Relaxed structures: Ga5P3Sb2

In Ga5P3Sb2, one P atom in 9 (site 1 of 2) was replaced by Ge or Sn. All runs used one cell of 30 atoms, in which the atoms and the lattice relaxed.

Ge substituting for P (site 1 of 2) in Ga5P3Sb2 (Imm2), 1 in 9, relaxed in r2SCAN:
30
Lattice="-4.0108 0 -5.7495 -8.0267 0 5.7531 2.0054 10.191 2.8747" pbc="T T T"
Ga -4.021 0 -5.657
P -6.029 0 -4.3
Ga -6.008 1.843 -2.781
Ga -2.014 1.844 -2.754
P -8.005 1.849 -1.448
P -4.023 1.864 -1.409
Sb -3.996 6.183 -1.431
Ga -8.038 3.836 -0.192
Ga -4.026 3.861 -0.186
Ga -8.013 0 0.098
Ga -4.016 0 0.115
Ga -4.003 8.348 0.093
Ga -0.009 8.347 0.121
Ge -10.034 0 1.446
Sb -1.991 4.008 1.443
P -6 8.342 1.427
P -6.005 0 1.455
Sb -10.033 4.02 1.486
Sb -6.031 4.013 1.474
P -2.017 8.327 1.466
Ga -2.021 6.33 2.689
Ga -10.005 6.355 2.668
Ga -6.032 6.355 2.683
Ga -6.023 1.83 2.987
P -8.036 1.854 4.318
Sb -4.026 6.178 4.349
Sb -8.028 6.171 4.361
Ga -7.999 3.836 5.542
Ga -4.017 8.361 5.862
P -6.031 8.337 7.193

Ge substituting for P (site 1 of 2) in Ga5P3Sb2 (Imm2), 1 in 9, relaxed in PBEsol:
30
Lattice="-3.9965 0 -5.732 -7.9989 0 5.736 1.9983 10.156 2.866" pbc="T T T"
Ga -4.012 0 -5.639
Ga -5.985 1.837 -2.775
Ga -2.009 1.84 -2.741
P -7.976 1.835 -1.449
P -4.01 1.853 -1.405
Sb -3.979 6.159 -1.426
Ga -8.011 3.815 -0.193
Ga -4.015 3.845 -0.183
Ga -7.98 0 0.097
Ga -4.002 0 0.117
Ga -3.987 8.319 0.091
Ga -0.011 8.316 0.125
Ge -9.998 0 1.438
P -5.984 0 1.446
P -2.011 0 1.441
Sb -1.98 3.997 1.44
P -5.978 8.321 1.417
Sb -9.997 4.007 1.488
Sb -6.014 4.002 1.476
P -2.011 8.303 1.461
Ga -9.966 6.338 2.658
Ga -6.013 6.341 2.673
Ga -2.017 6.311 2.683
Ga -6.002 1.821 2.978
P -8.008 1.84 4.302
Sb -4.016 6.154 4.342
Sb -7.999 6.149 4.354
Ga -7.968 3.818 5.523
Ga -4.004 8.335 5.844
P -6.01 8.316 7.168

Sn substituting for P (site 1 of 2) in Ga5P3Sb2 (Imm2), 1 in 9, relaxed in r2SCAN:
30
Lattice="-4.0586 0 -5.755 -8.1418 0 5.7724 2.0293 10.2051 2.8775" pbc="T T T"
Ga -6.078 1.872 -2.803
Ga -2.065 1.966 -2.672
P -8.088 1.872 -1.475
Sb -4.048 6.178 -1.454
P -4.099 1.89 -1.386
Ga -8.135 3.833 -0.158
Ga -4.097 3.884 -0.142
Ga -8.007 0 0.025
Ga -0.129 0 0.025
Ga -4.07 0 0.122
Ga -4.049 8.333 0.075
Ga -0.035 8.239 0.205
Sn -10.16 0 1.438
Sb -2.019 4.027 1.424
P -6.059 8.333 1.402
P -6.06 0 1.459
P -2.069 0 1.45
Sb -10.16 4.046 1.482
Sb -6.12 4.031 1.485
P -2.07 8.315 1.492
Ga -2.067 6.321 2.735
Ga -10.141 6.36 2.717
Ga -6.106 6.372 2.719
Ga -6.1 1.843 2.99
P -8.149 1.882 4.329
Sb -8.13 6.159 4.359
Sb -4.09 6.175 4.363
Ga -8.111 3.845 5.595
Ga -4.071 8.362 5.867
P -6.12 8.323 7.206

Sn substituting for P (site 1 of 2) in Ga5P3Sb2 (Imm2), 1 in 9, relaxed in PBEsol:
30
Lattice="-4.0402 0 -5.7351 -8.1091 0 5.7553 2.0201 10.177 2.8675" pbc="T T T"
Ga -6.05 1.867 -2.794
Ga -2.059 1.96 -2.662
P -8.053 1.86 -1.473
P -4.084 1.88 -1.38
Sb -4.026 6.158 -1.448
Ga -8.103 3.812 -0.156
Ga -4.084 3.869 -0.141
Ga -7.968 0 0.026
Ga -0.133 0 0.027
Ga -4.053 0 0.124
Ga -4.03 8.31 0.073
Ga -0.039 8.217 0.205
Sn -10.116 0 1.433
P -2.061 0 1.445
Sb -2.006 4.019 1.419
P -6.033 8.317 1.395
P -6.035 0 1.453
Sb -10.117 4.039 1.487
Sb -6.097 4.024 1.493
P -2.063 8.297 1.488
Ga -2.064 6.308 2.726
Ga -10.093 6.351 2.703
Ga -6.083 6.365 2.711
Ga -6.077 1.835 2.983
P -8.115 1.867 4.312
Sb -8.097 6.138 4.355
Sb -4.077 6.153 4.36
Ga -8.073 3.826 5.571
Ga -4.057 8.342 5.851
P -6.095 8.31 7.18
